Relaxed structures: AlHf2VO8

One point defect at a time was put into AlHf2VO8: O vacancy (next to 1 V); O vacancy (next to 1 Al); Hf vacancy (site 1 of 2). The perfect cell has 24 atoms. Its lattice was held, and the atoms relaxed.

A neutral O vacancy (next to 1 V) in AlHf2VO8 (I-4), 24-atom cell, spin-polarized, relaxed in PBE (VASP):
23
Lattice="-2.4447 -2.4447 -5.2259 -2.4447 -2.4447 5.2259 -4.8893 4.8893 0" pbc="T T T"
Al -2.433 -2.417 -5.178
O -4.032 -1.065 -3.485
O -5.725 1.126 -3.486
V -4.781 -2.381 -2.556
V -4.889 2.422 -2.594
O -6.231 -1.623 -1.763
O -6.218 3.289 -1.75
O -3.633 1.487 -1.724
O -3.704 -1.161 -0.97
O -6.336 0.891 -0.916
Al -4.93 -0.015 -0.107
Hf -7.32 -2.422 -0.012
Hf -7.233 2.516 0.119
O -3.979 -3.496 0.781
O -4.066 1.313 0.805
O -5.745 -1.278 0.873
O -5.745 3.708 1.119
O -3.219 -1.292 1.826
O -6.475 1.292 1.767
Hf -4.835 -2.399 2.556
Hf -4.816 2.315 2.562
O -6.063 1.63 4.299
O -3.765 -1.604 4.372

A neutral O vacancy (next to 1 Al) in AlHf2VO8 (I-4), 24-atom cell, spin-polarized, relaxed in PBE (VASP):
23
Lattice="-2.4447 -2.4447 -5.2259 -2.4447 -2.4447 5.2259 -4.8893 4.8893 0" pbc="T T T"
Hf -4.94 -0.013 -5.153
O -3.967 -1.098 -3.468
O -5.921 1.11 -3.458
Hf -2.463 0.011 -2.548
Hf -7.214 -0.153 -2.431
O -3.677 -3.43 -1.764
O -3.638 1.601 -1.712
O -6.162 3.269 -1.742
O -6.183 -1.67 -1.574
O -3.618 -0.901 -0.895
O -6.235 0.818 -0.796
Al -4.636 -4.455 -0.508
Hf -2.514 -2.492 -0.131
Al -4.895 -0.032 0.031
O -3.998 -3.542 0.85
O -5.841 -1.21 1.022
O -3.934 1.137 1.061
O -3.149 -1.356 1.674
O -6.42 1.546 1.724
V -7.292 0.028 2.411
V -2.558 0.096 2.442
O -3.872 -1.679 4.432
O -6.025 1.524 4.422
